Relaxed structures: InAlP2

In InAlP2, a fraction x of the In atoms was replaced by Ga. Every composition used one cell of 12 atoms with 3 of these sites, and the atoms and the lattice relaxed.

InGa2Al3P6 (P31m), relaxed in PBEsol:
{"group": "P31m", "cell": {"a": 6.752, "c": 6.403}, "sites": [["Al", "3c", 0, 0.3385, 0.4992], ["Ga", "2b", "1/3", "2/3", 0.001], ["In", "1a", 0, 0, 0.001], ["P", "1a", 0, 0, 0.3978], ["P", "2b", "1/3", "2/3", 0.3711], ["P", "3c", 0, 0.3529, 0.8698]]}
